Relaxed structures: Ca8N2P2TeSe

In Ca8N2P2TeSe, every P atom was replaced by Sb or Bi. Each began in the structure of Ca8N2P2TeSe, and the atoms and the lattice relaxed within its symmetry.

Ca8N2P2TeSe (Amm2), relaxed in HSE06 (our DFT code):
{"group": "Amm2", "cell": {"a": 6.593, "b": 6.582, "c": 15.149}, "sites": [["Ca", "2a", 0, 0, 0.5958], ["Ca", "2a", 0, 0, 0.9189], ["Ca", "2b", 0.5, 0, 0.0799], ["Ca", "2b", 0.5, 0, 0.4092], ["Ca", "8f", 0.2531, 0.2481, 0.7484], ["N", "2a", 0, 0, 0.749], ["N", "2b", 0.5, 0, 0.2507], ["P", "2a", 0, 0, 0.1131], ["P", "2b", 0.5, 0, 0.8868], ["Se", "2b", 0.5, 0, 0.6076], ["Te", "2a", 0, 0, 0.3955]]}

Ca8N2P2TeSe (Amm2), relaxed in BEEF-vdW (VASP):
{"group": "Amm2", "cell": {"a": 6.652, "b": 6.643, "c": 15.276}, "sites": [["Ca", "2a", 0, 0, 0.5961], ["Ca", "2a", 0, 0, 0.92], ["Ca", "2b", 0.5, 0, 0.0785], ["Ca", "2b", 0.5, 0, 0.4088], ["Ca", "8f", 0.253, 0.2483, 0.7484], ["N", "2a", 0, 0, 0.7488], ["N", "2b", 0.5, 0, 0.2512], ["P", "2a", 0, 0, 0.1132], ["P", "2b", 0.5, 0, 0.8867], ["Se", "2b", 0.5, 0, 0.6071], ["Te", "2a", 0, 0, 0.3959]]}

Ca8N2P2TeSe (Amm2), relaxed in r2SCAN0 (our DFT code):
{"group": "Amm2", "cell": {"a": 6.582, "b": 6.572, "c": 15.135}, "sites": [["Ca", "2a", 0, 0, 0.5958], ["Ca", "2a", 0, 0, 0.9186], ["Ca", "2b", 0.5, 0, 0.0802], ["Ca", "2b", 0.5, 0, 0.4092], ["Ca", "8f", 0.2531, 0.2481, 0.7484], ["N", "2a", 0, 0, 0.7491], ["N", "2b", 0.5, 0, 0.2505], ["P", "2a", 0, 0, 0.1131], ["P", "2b", 0.5, 0, 0.8868], ["Se", "2b", 0.5, 0, 0.6077], ["Te", "2a", 0, 0, 0.3954]]}

Ca8N2Sb2TeSe (Amm2), relaxed in PBEsol (our DFT code):
{"group": "Amm2", "cell": {"a": 6.663, "b": 6.652, "c": 15.589}, "sites": [["Ca", "2a", 0, 0, 0.5954], ["Ca", "2a", 0, 0, 0.9069], ["Ca", "2b", 0.5, 0, 0.0919], ["Ca", "2b", 0.5, 0, 0.4088], ["Ca", "8f", 0.253, 0.2479, 0.7483], ["N", "2a", 0, 0, 0.7473], ["N", "2b", 0.5, 0, 0.2514], ["Sb", "2a", 0, 0, 0.1072], ["Sb", "2b", 0.5, 0, 0.8926], ["Se", "2b", 0.5, 0, 0.6124], ["Te", "2a", 0, 0, 0.3929]]}

Ca8N2Sb2TeSe (Amm2), relaxed in r2SCAN (our DFT code):
{"group": "Amm2", "cell": {"a": 6.727, "b": 6.716, "c": 15.756}, "sites": [["Ca", "2a", 0, 0, 0.5959], ["Ca", "2a", 0, 0, 0.9069], ["Ca", "2b", 0.5, 0, 0.0918], ["Ca", "2b", 0.5, 0, 0.4082], ["Ca", "8f", 0.253, 0.2479, 0.7483], ["N", "2a", 0, 0, 0.7473], ["N", "2b", 0.5, 0, 0.2512], ["Sb", "2a", 0, 0, 0.1073], ["Sb", "2b", 0.5, 0, 0.8925], ["Se", "2b", 0.5, 0, 0.6123], ["Te", "2a", 0, 0, 0.3934]]}

Ca8N2Sb2TeSe (Amm2), relaxed in r2SCAN0 (our DFT code):
{"group": "Amm2", "cell": {"a": 6.719, "b": 6.707, "c": 15.742}, "sites": [["Ca", "2a", 0, 0, 0.5959], ["Ca", "2a", 0, 0, 0.9069], ["Ca", "2b", 0.5, 0, 0.0918], ["Ca", "2b", 0.5, 0, 0.4083], ["Ca", "8f", 0.253, 0.248, 0.7483], ["N", "2a", 0, 0, 0.7475], ["N", "2b", 0.5, 0, 0.251], ["Sb", "2a", 0, 0, 0.1072], ["Sb", "2b", 0.5, 0, 0.8926], ["Se", "2b", 0.5, 0, 0.612], ["Te", "2a", 0, 0, 0.3937]]}

Ca8N2Bi2TeSe (Amm2), relaxed in PBEsol (our DFT code):
{"group": "Amm2", "cell": {"a": 6.701, "b": 6.687, "c": 15.729}, "sites": [["Bi", "2a", 0, 0, 0.1049], ["Bi", "2b", 0.5, 0, 0.8949], ["Ca", "2a", 0, 0, 0.5956], ["Ca", "2a", 0, 0, 0.9041], ["Ca", "2b", 0.5, 0, 0.0945], ["Ca", "2b", 0.5, 0, 0.4081], ["Ca", "8f", 0.253, 0.2478, 0.7483], ["N", "2a", 0, 0, 0.747], ["N", "2b", 0.5, 0, 0.2516], ["Se", "2b", 0.5, 0, 0.614], ["Te", "2a", 0, 0, 0.3923]]}

Ca8N2Bi2TeSe (Amm2), relaxed in r2SCAN (our DFT code):
{"group": "Amm2", "cell": {"a": 6.763, "b": 6.75, "c": 15.887}, "sites": [["Bi", "2a", 0, 0, 0.1052], ["Bi", "2b", 0.5, 0, 0.8945], ["Ca", "2a", 0, 0, 0.5961], ["Ca", "2a", 0, 0, 0.9044], ["Ca", "2b", 0.5, 0, 0.0942], ["Ca", "2b", 0.5, 0, 0.4075], ["Ca", "8f", 0.253, 0.2479, 0.7482], ["N", "2a", 0, 0, 0.7471], ["N", "2b", 0.5, 0, 0.2513], ["Se", "2b", 0.5, 0, 0.6138], ["Te", "2a", 0, 0, 0.3928]]}

Ca8N2Bi2TeSe (Amm2), relaxed in BEEF-vdW (VASP):
{"group": "Amm2", "cell": {"a": 6.841, "b": 6.827, "c": 16.087}, "sites": [["Bi", "2a", 0, 0, 0.1044], ["Bi", "2b", 0.5, 0, 0.8953], ["Ca", "2a", 0, 0, 0.5969], ["Ca", "2a", 0, 0, 0.9032], ["Ca", "2b", 0.5, 0, 0.0952], ["Ca", "2b", 0.5, 0, 0.4069], ["Ca", "8f", 0.2529, 0.2481, 0.7483], ["N", "2a", 0, 0, 0.747], ["N", "2b", 0.5, 0, 0.2513], ["Se", "2b", 0.5, 0, 0.6133], ["Te", "2a", 0, 0, 0.3934]]}

Ca8N2Bi2TeSe (Amm2), relaxed in r2SCAN0 (our DFT code):
{"group": "Amm2", "cell": {"a": 6.753, "b": 6.739, "c": 15.866}, "sites": [["Bi", "2a", 0, 0, 0.1053], ["Bi", "2b", 0.5, 0, 0.8944], ["Ca", "2a", 0, 0, 0.5961], ["Ca", "2a", 0, 0, 0.9045], ["Ca", "2b", 0.5, 0, 0.094], ["Ca", "2b", 0.5, 0, 0.4077], ["Ca", "8f", 0.253, 0.2479, 0.7483], ["N", "2a", 0, 0, 0.7472], ["N", "2b", 0.5, 0, 0.2512], ["Se", "2b", 0.5, 0, 0.6134], ["Te", "2a", 0, 0, 0.3931]]}
